Hexagonal BaCaZn2Ge2 from first principles

This crystal was modelled from BaSrZn2Ge2 (P-6m2; itself made from SrTl2 by substitution) by replacing Sr by Ca.

We optimised the atoms and lattice with plane-wave PBE in VASP, keeping the symmetry. For comparison we relaxed it with the machine-learned potential MACE-MPA-0.

Computing times, on virtual CPUs of a shared server
Method | k-points | One run
PBE (VASP) | 9×9×4 | 3 min on 1 CPU
MACE-MPA-0 | n/a | under 1 s on 1 CPU
One run is the wall time to compute the 6-atom cell from scratch, at fixed geometry with those k-points, plus any analysis of its bands, orbitals and charges, which differs between methods.

The density of states is a broadened average over interpolated bands, and can be 20% or more from the value at the Fermi level itself.

Property | PBE | MACE-MPA-0
Formation energy (eV/atom) | −0.485 | −0.497
Volume per atom (Å³) | 25.29 | 25.19
Bulk modulus (GPa) | n/a | 44
Density of states at E_F (states/eV per atom) | 0.37 | n/a
Shear modulus (GPa) | n/a | 26
Highest phonon at Γ (cm⁻¹) | n/a | 184

It has no band gap in PBE, and the states at the Fermi level are mainly Ge p and Zn p.

At 0 K, local-orbital PBE in the program CP2K finds no imaginary vibration at the zone centre.

The crystal is hexagonal (P-6m2). Its primitive cell in POSCAR format:
BaCaZn2Ge2
1.0
4.3393 0 0
-2.1696 3.7579 0
0 0 9.3065
Zn Ge Ca Ba
2 2 1 1
Direct
0.6667 0.3333 0.7193
0.6667 0.3333 0.2807
0.3333 0.6667 0.2657
0.3333 0.6667 0.7343
0 0 0.5
0 0 0